Co2SiO4 (P21/c)

The starting structure is Materials Project mp-21856.

Method
VASP relaxed the atoms and the lattice in PBE+U, with PBE PAW potentials (O, Si, Co), a 520 eV cutoff, Gaussian smearing of 0.05 eV, U = 3.32 eV on Co d and 6×2×6 k-points along the computed cell's own vectors. r2SCAN was run once at that geometry, with no U, from the same starting spins. The spins are collinear and spin–orbit coupling is left out, so no moment has an orbital part. An atom's moment is the part within a sphere round it, so the atoms' moments needn't add up to the cell's. In a test, such moments on V to Ni lay typically 0.2 to 0.4 μB from measured ordered moments. In a test, a search of spin orders like the one below ended with antiparallel spins for three in four known antiferromagnets, and with parallel ones for seven in eight ferromagnets.

Computing times, on virtual CPUs of a shared Intel Xeon server
Method | k-points | Work | Runs | Total CPU time
PBE+U (VASP) | 6×2×6 | 1 cell of 28 atoms, relaxed | 7 | 21 h
r2SCAN (VASP) | 6×2×6 | 1 cell of 28 atoms, fixed geometry | 1 | 9.9 h
A total includes any relaxation, mostly from another method's geometry, and further runs for band edges, spin states, other properties or references, whose cells and meshes can differ.

The PBE+U formation energy is against the pure elements, each relaxed by the same method but with no U on Co. It includes the fitted corrections of Wang et al. (2021) that the Materials Project uses: −0.687 eV for each O and −1.638 eV for each Co. In a test on known compounds, such values lay typically 0.05 eV per atom from measured enthalpies, and over 0.18 in one case of ten. It doesn't show whether the crystal is stable against other compounds.

Results
Property | Method and value
Net spin moment of the 28-atom cell | PBE+U gives 0.00 μB, r2SCAN gives 0.00 μB
Formation energy | PBE+U gives −2.146 eV/atom
Volume | PBE+U gives 10.82 Å³ per atom

In PBE+U the state given has antiparallel spins that cancel, and a gap at the computed k-points. Its spins started with sizes of 4 μB on Co. The crystal was first relaxed from a start with parallel spins, and two other patterns of signs were then tried at that geometry. The lower lay 21 meV per atom of Co below the first state, so it was relaxed in its turn and is the one given. The first had parallel spins, with a net moment of 24.00 μB for this cell. An order that wasn't tried may lie lower. The relaxation kept the symmetry of the atoms and their starting spins. Any distortions of under 0.02 Å were then averaged out.

Structure
The crystal is monoclinic (P21/c). Its 28-atom cell in fractional coordinates:
a, b, c = 4.822, 10.368, 7.743 Å; α, β, γ = 89.72°, 128.52°, 90°
O 0.0167 0.9073 0.7496
O 0.2505 0.164 0.031
O 0.4642 0.9466 0.2486
O 0.5358 0.0534 0.7514
O 0.7495 0.836 0.969
O 0.467 0.5534 0.7514
O 0.3121 0.8382 0.5343
O 0.6879 0.1618 0.4657
O 0.9826 0.4073 0.7496
O 0.6886 0.336 0.969
O 0.3114 0.664 0.031
O 0.533 0.4466 0.2486
O 0.2565 0.3382 0.5343
O 0.9833 0.0927 0.2504
O 0.0174 0.5927 0.2504
O 0.7435 0.6618 0.4657
Si 0.3253 0.4061 0.7517
Si 0.6747 0.5939 0.2483
Si 0.3218 0.0939 0.2483
Si 0.6782 0.9061 0.7517
Co 0.2411 0.725 0.7482
Co 0 0.5 0
Co 0.2448 0.775 0.2518
Co 0.7552 0.225 0.7482
Co 0 0 0.5
Co 0.7589 0.275 0.2518
Co 0.5 0.5 0.5
Co 0.5 0 0

Spin moments in μB, in the same order of atoms:
PBE+U: 0.02 −0.03 −0.03 −0.03 −0.03 0.03 0.03 0.03 −0.02 0.03 0.03 0.03 −0.03 0.02 −0.02 −0.03 0.00 0.00 0.00 0.00 2.75 2.72 −2.75 −2.75 2.71 2.75 −2.71 −2.72
r2SCAN: 0.03 −0.04 −0.04 −0.04 −0.04 0.04 0.04 0.04 −0.03 0.04 0.04 0.04 −0.04 0.03 −0.03 −0.04 0.00 0.00 0.00 0.00 2.71 2.68 −2.71 −2.71 2.67 2.71 −2.67 −2.68